Relaxed structures: HfTi3N2

Films of HfTi3N2 with (010) faces were cut to different thicknesses. Each has the bulk's composition, and bare surfaces. Indices refer to the conventional cell of the ordered crystal (Amm2). On the tetragonal axes of the simpler crystal in which Ti and Hf aren't told apart, (010) is of the type {110}. The in-plane lattice was held at the bulk's, and all atoms relaxed.

The (010) surface of HfTi3N2 (Amm2), 3.5 Å film, relaxed in PBEsol (VASP):
6
Lattice="7.2097 0 0 0 3.0652 0 0 0 15.7936" pbc="T T F"
Ti 7.164 0 6.616
N 3.702 0 7.897
Hf 2.193 1.533 7.897
Ti 5.052 1.533 7.897
N 7.168 1.533 7.897
Ti 7.164 0 9.178

The (010) surface of HfTi3N2 (Amm2), 7.0 Å film, relaxed in PBEsol (VASP):
12
Lattice="7.2097 0 0 0 3.0652 0 0 0 19.2686" pbc="T T F"
Ti 7.137 0 6.641
N 3.701 0 7.839
Hf 2.17 1.533 7.844
N 7.163 1.533 7.902
Ti 5.06 1.533 7.982
Ti 0.003 0 9.289
Ti 3.608 0 9.979
Ti 1.455 1.533 11.286
N 0.096 0 11.43
N 3.558 1.533 11.367
Hf 5.775 1.533 11.424
Ti 3.532 0 12.627

The (010) surface of HfTi3N2 (Amm2), 10.4 Å film, relaxed in PBEsol (VASP):
18
Lattice="7.2097 0 0 0 3.0652 0 0 0 22.7436" pbc="T T F"
Ti 7.124 0 6.641
N 3.721 0 7.829
Hf 2.183 1.533 7.798
N 7.18 1.533 7.916
Ti 5.069 1.533 8.017
Ti 0.064 0 9.298
Ti 3.53 0 9.984
N 0.059 0 11.372
Ti 1.468 1.533 11.372
N 3.519 1.533 11.372
Hf 5.704 1.533 11.372
Ti 3.53 0 12.759
Ti 0.064 0 13.445
Ti 5.069 1.533 14.726
N 7.18 1.533 14.828
N 3.721 0 14.914
Hf 2.183 1.533 14.946
Ti 7.124 0 16.103

The (010) surface of HfTi3N2 (Amm2), 13.9 Å film, relaxed in PBEsol (VASP):
24
Lattice="7.2097 0 0 0 3.0652 0 0 0 26.2186" pbc="T T F"
Ti 7.128 0 6.642
N 3.743 0 7.83
Hf 2.202 1.533 7.777
N 7.203 1.533 7.916
Ti 5.086 1.533 8.042
Ti 0.103 0 9.301
Ti 3.498 0 9.986
Hf 5.699 1.533 11.331
N 0.054 0 11.374
Ti 1.455 1.533 11.417
N 3.513 1.533 11.376
Ti 3.575 0 12.764
Ti 7.179 0 13.455
N 3.659 0 14.845
Ti 5.06 1.533 14.801
N 7.118 1.533 14.843
Hf 2.094 1.533 14.888
Ti 7.103 0 16.233
Ti 3.708 0 16.917
Ti 1.481 1.533 18.176
N 3.598 1.533 18.303
N 0.138 0 18.389
Hf 5.807 1.533 18.442
Ti 3.523 0 19.576
